Mg2TiS4 (P-3m1)

This crystal was built from Mg2SiO4 (P-3m1) by replacing O by S, then replacing Si by Ti.

How was it computed?
The geometry is from r2SCAN (VASP, 500 eV cutoff) under symmetry constraints. Single-point runs followed with the hybrid HSE06 (VASP). Values from PBEsol (VASP) follow a separate relaxation.

Computing times, on virtual CPUs of a shared Intel Xeon server
Method | k-points | One run
r2SCAN (VASP) | 4×4×4 | not given
PBEsol (VASP) | 4×4×4 | not given
GLLB-SC (GPAW) | 4×4×4 | 1.9 min on 2 CPUs
TASK (GPAW) | 4×4×4 | 4.8 min on 2 CPUs
DD-RSH-CAM (VASP) | 2×2×2 | not given
HSE06 (VASP) | 3×3×3 | not given
One run is the wall time to compute the 14-atom cell from scratch, at fixed geometry with those k-points, plus any analysis of its bands, orbitals and charges, which differs between methods. One run of DD-RSH-CAM (VASP) leaves out the run for its permittivity. Semilocal runs correct the energies, forces and stresses of HSE06 (VASP) for a coarse k-mesh, and a single run's time leaves them out.

The formation energy's elemental references include the S8 molecule. The HSE06 k-mesh is coarse, which can put its gap about 0.05 eV off.

Where are the atoms?
The crystal is trigonal (P-3m1). Its primitive cell in extended XYZ format, in Å:
14
Lattice="3.7182 6.4401 0 3.7182 -6.4401 0 0 0 -6.1114" pbc="T T T"
S 3.718 -2.147 -4.41
S 3.718 2.147 -1.701
S 3.718 -4.216 -1.499
S 3.718 4.216 -4.612
S 1.926 -1.112 -1.499
S 5.51 1.112 -4.612
S 5.51 -1.112 -1.499
S 1.926 1.112 -4.612
Mg 0 0 0
Mg 1.859 3.22 -3.056
Mg 1.859 -3.22 -3.056
Mg 3.718 0 -3.056
Ti 3.718 -2.147 -0.567
Ti 3.718 2.147 -5.544

Mg has 6 S at 2.54 to 2.68 Å; Ti has 4 S at 2.27 Å.

What is known of its stability?
At 0 K, PBEsol finds no imaginary vibration at the zone centre.

What does the calculation predict?
Property | r2SCAN | HSE06 | PBEsol
Band gap (eV) | 1.94 | 2.47 | 1.53
Formation energy (eV/atom) | −1.518 | n/a | −1.307
Volume per atom (Å³) | 20.91 | n/a | 20.52
Mean static permittivity | n/a | n/a | 12.2
Bulk modulus (GPa) | 57 | n/a | 55
Harmonic-mean electron mass (m_e) | 0.653 | 0.573 | 0.617

In r2SCAN the gap is direct; the valence edge is mainly S p; the conduction edge is mainly Ti d.